Relaxed structures: Pd5Ni

Films of Pd5Ni with (10-10) faces were cut to different thicknesses. Each has the bulk's composition, and bare surfaces. Indices refer to the conventional cell of the ordered crystal (R32). On the hexagonal axes of the simpler crystal in which Ni and Pd aren't told apart, (10-10) is of the type {11-20}. The in-plane lattice was held at the bulk's, and all atoms relaxed.

Pd5Ni (R32), spin-polarized, relaxed in PBEsol:
{"group": "R32", "cell": {"a": 4.671, "c": 13.382}, "sites": [["Ni", "3a", 0, 0, 0], ["Pd", "6c", 0, 0, 0.3341], ["Pd", "9e", 0, 0.3369, 0.5]]}

The (10-10) surface of Pd5Ni (R32), 4.0 Å film, spin-polarized, relaxed in r2SCAN:
18
Lattice="13.628 0 0 0 4.696 0 0 0 15.7257" pbc="T T F"
Pd 13.615 2.42 6.487
Pd 9.09 2.359 6.588
Pd 2.349 3.771 6.575
Pd 6.825 3.871 6.563
Pd 11.281 3.915 6.594
Ni 4.562 2.451 6.853
Pd 4.565 0.085 7.817
Pd 6.82 1.531 7.814
Ni 9.085 0.013 7.863
Pd 13.605 0.085 7.908
Pd 2.271 1.446 7.863
Pd 11.35 1.531 7.912
Ni 13.608 2.451 8.873
Pd 9.081 2.359 9.138
Pd 6.89 3.915 9.131
Pd 4.556 2.42 9.238
Pd 2.194 3.771 9.151
Pd 11.346 3.871 9.163

The (10-10) surface of Pd5Ni (R32), 4.0 Å film, spin-polarized, relaxed in PBEsol:
18
Lattice="13.3824 0 0 0 4.6714 0 0 0 15.7257" pbc="T T F"
Pd 13.374 2.419 6.434
Pd 11.071 3.864 6.522
Pd 8.895 2.325 6.587
Pd 2.318 3.809 6.57
Pd 6.677 3.831 6.626
Ni 4.484 2.438 6.919
Pd 13.371 0.085 7.805
Pd 11.139 1.499 7.83
Ni 8.922 0.003 7.863
Pd 4.472 0.085 7.92
Pd 2.23 1.5 7.863
Pd 6.705 1.499 7.896
Ni 13.359 2.438 8.807
Pd 8.948 2.325 9.138
Pd 11.166 3.831 9.1
Pd 2.143 3.809 9.155
Pd 6.773 3.864 9.203
Pd 4.469 2.419 9.292

The (10-10) surface of Pd5Ni (R32), 5.4 Å film, spin-polarized, relaxed in r2SCAN:
24
Lattice="13.628 0 0 0 4.696 0 0 0 17.0743" pbc="T T F"
Pd 2.361 3.845 6.501
Pd 11.28 3.843 6.537
Pd 6.874 3.886 6.533
Pd 9.073 2.325 6.604
Pd 0 2.393 6.668
Ni 4.587 2.506 6.872
Pd 4.578 0.139 7.705
Pd 13.616 0.034 7.797
Pd 2.284 1.534 7.816
Pd 6.828 1.546 7.847
Pd 11.306 1.457 7.838
Ni 9.07 4.666 7.881
Ni 0.016 2.318 9.193
Pd 11.407 3.805 9.236
Pd 2.257 3.894 9.227
Pd 9.098 2.382 9.278
Pd 6.802 3.882 9.259
Pd 4.507 2.487 9.369
Ni 4.498 0.158 10.202
Pd 9.086 0.045 10.407
Pd 2.211 1.538 10.541
Pd 11.433 1.495 10.538
Pd 0.013 4.673 10.47
Pd 6.725 1.497 10.573

The (10-10) surface of Pd5Ni (R32), 5.4 Å film, spin-polarized, relaxed in PBEsol:
24
Lattice="13.3824 0 0 0 4.6714 0 0 0 17.0743" pbc="T T F"
Pd 2.276 3.843 6.492
Pd 8.909 2.289 6.612
Pd 13.346 2.366 6.616
Pd 6.749 3.864 6.585
Pd 11.055 3.853 6.553
Ni 4.497 2.478 6.884
Pd 4.478 0.107 7.704
Pd 13.38 0.014 7.801
Pd 2.241 1.545 7.782
Pd 11.116 1.482 7.844
Pd 6.702 1.535 7.868
Ni 8.915 4.652 7.89
Ni 0.007 2.316 9.184
Pd 11.188 3.817 9.23
Pd 2.219 3.87 9.206
Pd 8.924 2.35 9.274
Pd 6.681 3.881 9.292
Pd 4.444 2.443 9.37
Ni 4.425 0.142 10.19
Pd 8.958 0.031 10.459
Pd 2.172 1.528 10.489
Pd 11.249 1.518 10.522
Pd 0.013 4.625 10.463
Pd 6.645 1.507 10.582

The (10-10) surface of Pd5Ni (R32), 6.7 Å film, spin-polarized, relaxed in r2SCAN:
30
Lattice="13.628 0 0 0 4.696 0 0 0 18.4228" pbc="T T F"
Pd 9.091 2.195 6.499
Pd 2.339 3.832 6.52
Pd 6.99 3.944 6.569
Pd 11.222 3.872 6.605
Pd 13.609 2.388 6.678
Ni 4.558 2.468 6.824
Pd 4.591 0.085 7.715
Pd 13.599 0.024 7.844
Pd 2.277 1.507 7.771
Pd 6.796 1.614 7.784
Ni 9.101 4.688 7.84
Pd 11.329 1.514 7.861
Ni 0 2.347 9.211
Pd 9.071 2.399 9.152
Pd 2.273 3.871 9.169
Pd 6.814 3.989 9.211
Pd 4.557 2.399 9.271
Pd 11.355 3.871 9.254
Pd 0.029 0.024 10.578
Pd 2.299 1.514 10.562
Pd 6.832 1.614 10.639
Ni 4.527 4.688 10.582
Pd 9.037 0.085 10.708
Pd 11.351 1.507 10.652
Ni 9.07 2.468 11.599
Pd 0.019 2.388 11.745
Pd 2.406 3.872 11.818
Pd 4.537 2.195 11.924
Pd 11.289 3.832 11.903
Pd 6.638 3.944 11.853

The (10-10) surface of Pd5Ni (R32), 6.7 Å film, spin-polarized, relaxed in PBEsol:
30
Lattice="13.3824 0 0 0 4.6714 0 0 0 18.4228" pbc="T T F"
Pd 2.277 3.84 6.549
Pd 8.922 2.317 6.567
Pd 6.721 3.853 6.581
Pd 11.075 3.878 6.606
Pd 13.359 2.394 6.679
Ni 4.476 2.428 6.835
Pd 4.473 0.05 7.792
Pd 2.248 1.53 7.781
Pd 6.693 1.524 7.789
Ni 8.915 0.003 7.856
Pd 13.38 0.041 7.853
Pd 11.129 1.512 7.857
Pd 8.901 2.343 9.156
Ni 0 2.357 9.211
Pd 2.23 3.857 9.194
Pd 6.691 3.904 9.211
Pd 11.153 3.857 9.228
Pd 4.481 2.343 9.267
Pd 0.003 0.041 10.569
Ni 4.468 0.003 10.567
Pd 8.91 0.05 10.631
Pd 2.253 1.512 10.566
Pd 6.69 1.524 10.634
Pd 11.134 1.53 10.642
Ni 8.906 2.428 11.588
Pd 0.024 2.394 11.743
Pd 2.307 3.878 11.817
Pd 6.661 3.853 11.841
Pd 4.461 2.317 11.856
Pd 11.105 3.84 11.874

The (10-10) surface of Pd5Ni (R32), 8.1 Å film, spin-polarized, relaxed in r2SCAN:
36
Lattice="13.628 0 0 0 4.696 0 0 0 19.7713" pbc="T T F"
Pd 2.38 3.83 6.54
Pd 6.698 3.839 6.521
Pd 11.296 3.915 6.508
Pd -0.001 2.43 6.64
Pd 9.041 2.478 6.564
Ni 4.536 2.433 6.845
Pd 13.611 0.068 7.788
Pd 2.283 1.51 7.801
Pd 6.814 1.518 7.779
Pd 11.311 1.537 7.798
Pd 4.549 0.066 7.908
Ni 9.067 4.686 7.875
Pd 9.068 2.252 9.187
Ni 13.605 2.369 9.158
Pd 2.244 3.851 9.198
Pd 6.865 3.908 9.184
Pd 11.336 3.885 9.159
Pd 4.567 2.383 9.307
Pd 13.603 0.035 10.464
Ni 4.566 0.021 10.613
Pd 2.298 1.503 10.573
Pd 6.835 1.537 10.612
Pd 11.306 1.56 10.587
Pd 9.102 4.6 10.584
Ni 9.103 2.338 11.897
Pd 13.622 2.414 11.863
Pd 4.56 2.416 11.983
Pd 2.26 3.858 11.97
Pd 6.86 3.885 11.973
Pd 11.357 3.866 11.993
Ni 0.007 0.085 12.926
Pd 4.544 0.082 13.131
Pd 9.13 0.13 13.207
Pd 2.163 1.482 13.232
Pd 11.473 1.491 13.25
Pd 6.875 1.567 13.263

The (10-10) surface of Pd5Ni (R32), 8.1 Å film, spin-polarized, relaxed in PBEsol:
36
Lattice="13.3824 0 0 0 4.6714 0 0 0 19.7713" pbc="T T F"
Pd 2.307 3.833 6.545
Pd 11.067 3.876 6.534
Pd 8.897 2.36 6.614
Pd 13.364 2.413 6.642
Pd 6.677 3.844 6.578
Ni 4.478 2.439 6.865
Pd 0 0.056 7.805
Pd 2.24 1.532 7.813
Pd 6.693 1.516 7.822
Pd 11.12 1.507 7.819
Ni 8.909 0.002 7.892
Pd 4.464 0.06 7.875
Pd 8.903 2.304 9.228
Ni 0 2.355 9.17
Pd 11.155 3.849 9.165
Pd 2.226 3.855 9.211
Pd 6.688 3.886 9.222
Pd 4.471 2.354 9.305
Pd 13.372 0.019 10.466
Pd 11.155 1.55 10.549
Pd 8.94 4.64 10.544
Ni 4.461 0.02 10.601
Pd 2.235 1.52 10.56
Pd 6.688 1.514 10.606
Ni 8.935 2.337 11.879
Pd 13.379 2.396 11.896
Pd 11.15 3.851 11.949
Pd 4.461 2.391 11.966
Pd 6.724 3.843 11.952
Pd 2.221 3.868 11.958
Ni 13.365 0.104 12.906
Pd 4.479 0.077 13.129
Pd 8.946 0.024 13.158
Pd 2.154 1.498 13.226
Pd 6.776 1.541 13.237
Pd 11.166 1.508 13.193
